Relaxed structures: MgZn3O4

In MgZn3O4, a fraction x of the Zn atoms was replaced by Cd. Every composition used one cell of 16 atoms with 6 of these sites, and the atoms and the lattice relaxed.

MgZn3O4 (Cmc21), relaxed in r2SCAN (VASP):
{"group": "Cmc2_1", "cell": {"a": 6.491, "b": 11.237, "c": 5.199}, "sites": [["Mg", "4a", 0, 0.4159, 0.5015], ["O", "4a", 0, 0.0833, 0.3806], ["O", "4a", 0, 0.4187, 0.8801], ["O", "8b", 0.2481, 0.3336, 0.3816], ["Zn", "4a", 0, 0.0843, 0.9977], ["Zn", "8b", 0.2485, 0.3334, 0.9991]]}

MgZn3O4 (Cmc21), relaxed in PBEsol (Quantum ESPRESSO):
{"group": "Cmc2_1", "cell": {"a": 6.479, "b": 11.221, "c": 5.195}, "sites": [["Mg", "4a", 0, 0.4154, 0.5018], ["O", "4a", 0, 0.0831, 0.3798], ["O", "4a", 0, 0.4184, 0.8815], ["O", "8b", 0.2493, 0.333, 0.3807], ["Zn", "4a", 0, 0.0844, 0.9976], ["Zn", "8b", 0.2488, 0.3335, 0.9996]]}

Mg2Zn5CdO8 (P1), relaxed in PBEsol (Quantum ESPRESSO):
16
Lattice="3.2903 -5.696 0.0015 3.2814 5.6909 0.0029 0.0035 0.0006 5.2589" pbc="T T T"
Zn 1.645 1.853 0.008
Zn 4.915 1.893 0.012
Zn 3.317 4.754 0.022
O 4.922 -1.903 0.42
O 1.645 -1.916 0.647
O 3.291 0.935 0.645
O 3.273 -4.742 0.655
Zn 3.28 -4.727 2.649
Zn 1.659 -1.912 2.635
Cd 4.941 -1.898 2.623
Mg 3.291 0.96 2.627
O 3.175 -0.868 3.288
O 1.65 1.76 3.301
O 4.922 1.895 3.272
O 3.418 4.819 3.313
Mg 3.249 -0.942 5.246

MgZnCd2O4 (Cmc21), relaxed in PBEsol (Quantum ESPRESSO):
{"group": "Cmc2_1", "cell": {"a": 6.766, "b": 11.975, "c": 5.476}, "sites": [["Cd", "8b", 0.2498, 0.1637, 0.9994], ["Mg", "4a", 0, 0.4188, 0.0029], ["O", "4a", 0, 0.0689, 0.8546], ["O", "4a", 0, 0.4312, 0.3601], ["O", "8b", 0.2491, 0.3417, 0.9048], ["Zn", "4a", 0, 0.0821, 0.4953]]}

Mg2ZnCd5O8 (Cm), relaxed in PBEsol (Quantum ESPRESSO):
{"group": "Cm", "cell": {"a": 12.101, "b": 6.912, "c": 5.523, "beta": 90.35}, "sites": [["Cd", "2a", 0.4192, 0.5, 0.0055], ["Cd", "4b", 0.1633, 0.255, 0.0002], ["Cd", "4b", 0.3335, 0.2431, 0.5038], ["Mg", "2a", 0.0804, 0.5, 0.4985], ["Mg", "2a", 0.4188, 0, 0.9983], ["O", "2a", 0.0689, 0.5, 0.1414], ["O", "2a", 0.0857, 0, 0.1504], ["O", "2a", 0.4295, 0.5, 0.6058], ["O", "2a", 0.4314, 0, 0.6425], ["O", "4b", 0.1565, 0.2524, 0.598], ["O", "4b", 0.337, 0.2313, 0.103], ["Zn", "2a", 0.0855, 0, 0.5049]]}

MgCd3O4 (Cmc21), relaxed in r2SCAN (VASP):
{"group": "Cmc2_1", "cell": {"a": 7.166, "b": 12.338, "c": 5.453}, "sites": [["Cd", "4a", 0, 0.0867, 0.9848], ["Cd", "8b", 0.2388, 0.3347, 0.99], ["Mg", "4a", 0, 0.4195, 0.4988], ["O", "4a", 0, 0.0854, 0.3944], ["O", "4a", 0, 0.4321, 0.86], ["O", "8b", 0.2272, 0.3389, 0.4016]]}

MgCd3O4 (Cmc21), relaxed in PBEsol (Quantum ESPRESSO):
{"group": "Cmc2_1", "cell": {"a": 7.113, "b": 12.262, "c": 5.49}, "sites": [["Cd", "4a", 0, 0.0866, 0.9874], ["Cd", "8b", 0.2395, 0.3347, 0.9928], ["Mg", "4a", 0, 0.419, 0.5002], ["O", "4a", 0, 0.0851, 0.3909], ["O", "4a", 0, 0.4312, 0.8606], ["O", "8b", 0.2289, 0.3383, 0.3982]]}
